Relaxed structures: Mo2N

In Mo2N, every Mo atom was replaced by Ti, Zr or Nb. Each began in the structure of Mo2N, and the atoms and the lattice relaxed within its symmetry.

Mo2N (R-3m), relaxed in SOGGA (VASP):
{"group": "R-3m", "cell": {"a": 2.868, "c": 14.749}, "sites": [["Mo", "6c", 0, 0, 0.2433], ["N", "3a", 0, 0, 0]]}

Mo2N (R-3m), relaxed in TPSS (VASP):
{"group": "R-3m", "cell": {"a": 2.89, "c": 14.989}, "sites": [["Mo", "6c", 0, 0, 0.2427], ["N", "3a", 0, 0, 0]]}

Mo2N (R-3m), relaxed in HSE06 (our DFT code):
{"group": "R-3m", "cell": {"a": 2.859, "c": 14.882}, "sites": [["Mo", "6c", 0, 0, 0.2432], ["N", "3a", 0, 0, 0]]}

Mo2N (R-3m), relaxed in HISS (our DFT code):
{"group": "R-3m", "cell": {"a": 2.843, "c": 14.893}, "sites": [["Mo", "6c", 0, 0, 0.2431], ["N", "3a", 0, 0, 0]]}

Ti2N (R-3m), relaxed in SOGGA (VASP):
{"group": "R-3m", "cell": {"a": 2.985, "c": 14.142}, "sites": [["N", "3a", 0, 0, 0], ["Ti", "6c", 0, 0, 0.2544]]}

Ti2N (R-3m), relaxed in TPSS (VASP):
{"group": "R-3m", "cell": {"a": 3.011, "c": 14.253}, "sites": [["N", "3a", 0, 0, 0], ["Ti", "6c", 0, 0, 0.2534]]}

Ti2N (R-3m), relaxed in HSE06 (our DFT code):
{"group": "R-3m", "cell": {"a": 2.997, "c": 14.213}, "sites": [["N", "3a", 0, 0, 0], ["Ti", "6c", 0, 0, 0.2551]]}

Ti2N (R-3m), relaxed in HISS (our DFT code):
{"group": "R-3m", "cell": {"a": 2.987, "c": 14.169}, "sites": [["N", "3a", 0, 0, 0], ["Ti", "6c", 0, 0, 0.2552]]}

Zr2N (R-3m), relaxed in r2SCAN (our DFT code):
{"group": "R-3m", "cell": {"a": 3.283, "c": 15.796}, "sites": [["N", "3a", 0, 0, 0], ["Zr", "6c", 0, 0, 0.2552]]}

Zr2N (R-3m), relaxed in SOGGA (VASP):
{"group": "R-3m", "cell": {"a": 3.248, "c": 15.606}, "sites": [["N", "3a", 0, 0, 0], ["Zr", "6c", 0, 0, 0.255]]}

Zr2N (R-3m), relaxed in TPSS (VASP):
{"group": "R-3m", "cell": {"a": 3.279, "c": 15.748}, "sites": [["N", "3a", 0, 0, 0], ["Zr", "6c", 0, 0, 0.2546]]}

Zr2N (R-3m), relaxed in HSE06 (our DFT code):
{"group": "R-3m", "cell": {"a": 3.272, "c": 15.713}, "sites": [["N", "3a", 0, 0, 0], ["Zr", "6c", 0, 0, 0.2557]]}

Zr2N (R-3m), relaxed in HISS (our DFT code):
{"group": "R-3m", "cell": {"a": 3.271, "c": 15.703}, "sites": [["N", "3a", 0, 0, 0], ["Zr", "6c", 0, 0, 0.2558]]}

Nb2N (R-3m), unstable to distortion according to a learned potential, relaxed in r2SCAN (our DFT code):
{"group": "R-3m", "cell": {"a": 3.051, "c": 15.183}, "sites": [["N", "3a", 0, 0, 0], ["Nb", "6c", 0, 0, 0.2489]]}

Nb2N (R-3m), unstable to distortion according to a learned potential, relaxed in PBEsol (our DFT code):
{"group": "R-3m", "cell": {"a": 3.058, "c": 14.85}, "sites": [["N", "3a", 0, 0, 0], ["Nb", "6c", 0, 0, 0.2502]]}

Nb2N (R-3m), unstable to distortion according to a learned potential, relaxed in LDA (VASP):
{"group": "R-3m", "cell": {"a": 3.058, "c": 14.85}, "sites": [["N", "3a", 0, 0, 0], ["Nb", "6c", 0, 0, 0.2497]]}

Nb2N (R-3m), unstable to distortion according to a learned potential, relaxed in SOGGA (VASP):
{"group": "R-3m", "cell": {"a": 3.051, "c": 14.798}, "sites": [["N", "3a", 0, 0, 0], ["Nb", "6c", 0, 0, 0.2503]]}

Nb2N (R-3m), unstable to distortion according to a learned potential, relaxed in TPSS (VASP):
{"group": "R-3m", "cell": {"a": 3.075, "c": 15.211}, "sites": [["N", "3a", 0, 0, 0], ["Nb", "6c", 0, 0, 0.2485]]}

Nb2N (R-3m), unstable to distortion according to a learned potential, relaxed in HSE06 (our DFT code):
{"group": "R-3m", "cell": {"a": 3.053, "c": 14.934}, "sites": [["N", "3a", 0, 0, 0], ["Nb", "6c", 0, 0, 0.2499]]}

Nb2N (R-3m), unstable to distortion according to a learned potential, relaxed in HISS (our DFT code):
{"group": "R-3m", "cell": {"a": 3.018, "c": 15.131}, "sites": [["N", "3a", 0, 0, 0], ["Nb", "6c", 0, 0, 0.2488]]}

Ti2N (R-3m), held on the lattice of Mo2N, relaxed in r2SCAN (our DFT code):
{"group": "R-3m", "cell": {"a": 2.88, "c": 14.974}, "sites": [["N", "3a", 0, 0, 0], ["Ti", "6c", 0, 0, 0.2532]]}

Ti2N (R-3m), held on the lattice of Mo2N, relaxed in PBEsol (our DFT code):
{"group": "R-3m", "cell": {"a": 2.874, "c": 14.782}, "sites": [["N", "3a", 0, 0, 0], ["Ti", "6c", 0, 0, 0.2534]]}

Ti2N (R-3m), held on the lattice of Mo2N, relaxed in LDA (VASP):
{"group": "R-3m", "cell": {"a": 2.861, "c": 14.703}, "sites": [["N", "3a", 0, 0, 0], ["Ti", "6c", 0, 0, 0.2533]]}

Ti2N (R-3m), held on the lattice of Mo2N, relaxed in SOGGA (VASP):
{"group": "R-3m", "cell": {"a": 2.868, "c": 14.75}, "sites": [["N", "3a", 0, 0, 0], ["Ti", "6c", 0, 0, 0.2533]]}

Ti2N (R-3m), held on the lattice of Mo2N, relaxed in TPSS (VASP):
{"group": "R-3m", "cell": {"a": 2.89, "c": 14.989}, "sites": [["N", "3a", 0, 0, 0], ["Ti", "6c", 0, 0, 0.2523]]}

Ti2N (R-3m), held on the lattice of Mo2N, relaxed in HSE06 (our DFT code):
{"group": "R-3m", "cell": {"a": 2.859, "c": 14.884}, "sites": [["N", "3a", 0, 0, 0], ["Ti", "6c", 0, 0, 0.254]]}

Ti2N (R-3m), held on the lattice of Mo2N, relaxed in HISS (our DFT code):
{"group": "R-3m", "cell": {"a": 2.843, "c": 14.893}, "sites": [["N", "3a", 0, 0, 0], ["Ti", "6c", 0, 0, 0.254]]}
